Relaxed structures: NbWSe3Te

In NbWSe3Te, one Nb atom in 4 was replaced by Ti, In or Ta. All runs used one cell of 24 atoms, in which the atoms and the lattice relaxed.

Ti substituting for Nb in NbWSe3Te (P3m1), 1 in 4, relaxed in PBE+D3(BJ) (VASP):
{"group": "P3m1", "cell": {"a": 6.764, "c": 13.04}, "sites": [["Nb", "3d", 0.0022, 0.5011, 0.738], ["Se", "1a", 0, 0, 0.1295], ["Se", "1a", 0, 0, 0.3822], ["Se", "1c", "2/3", "1/3", 0.6117], ["Se", "3d", 0.0002, 0.5001, 0.129], ["Se", "3d", 0.1656, 0.3311, 0.609], ["Se", "3d", 0.5, 0, 0.3822], ["Te", "1c", "2/3", "1/3", 0.8873], ["Te", "3d", 0.1639, 0.3278, 0.8882], ["Ti", "1a", 0, 0, 0.727], ["W", "1c", "2/3", "1/3", 0.2557], ["W", "3d", 0.1667, 0.3334, 0.2558]]}

In substituting for Nb in NbWSe3Te (P3m1), 1 in 4, relaxed in PBE+D3(BJ) (VASP):
{"group": "P3m1", "cell": {"a": 6.712, "c": 13.41}, "sites": [["In", "1a", 0, 0, 0.725], ["Nb", "3d", 0.015, 0.5075, 0.7375], ["Se", "1a", 0, 0, 0.1323], ["Se", "1a", 0, 0, 0.3795], ["Se", "1c", "2/3", "1/3", 0.6173], ["Se", "3d", 0.1823, 0.3646, 0.5992], ["Se", "3d", 0.5003, 0.0007, 0.1319], ["Se", "3d", 0.5005, 0.001, 0.3793], ["Te", "1c", "2/3", "1/3", 0.8797], ["Te", "3d", 0.1752, 0.3504, 0.9], ["W", "1c", "2/3", "1/3", 0.2554], ["W", "3d", 0.1669, 0.3338, 0.2557]]}

Ta substituting for Nb in NbWSe3Te (P3m1), 1 in 4, relaxed in PBE+D3(BJ) (VASP):
{"group": "P3m1", "cell": {"a": 6.783, "c": 13.011}, "sites": [["Nb", "3d", 0.505, 0.0099, 0.7373], ["Se", "1a", 0, 0, 0.1289], ["Se", "1a", 0, 0, 0.3821], ["Se", "1c", "2/3", "1/3", 0.6058], ["Se", "3d", 0.0001, 0.5, 0.3819], ["Se", "3d", 0.0003, 0.5001, 0.129], ["Se", "3d", 0.1678, 0.3356, 0.61], ["Ta", "1a", 0, 0, 0.7339], ["Te", "1c", "2/3", "1/3", 0.8923], ["Te", "3d", 0.1662, 0.3324, 0.8865], ["W", "1c", "2/3", "1/3", 0.2556], ["W", "3d", 0.1666, 0.3332, 0.2557]]}
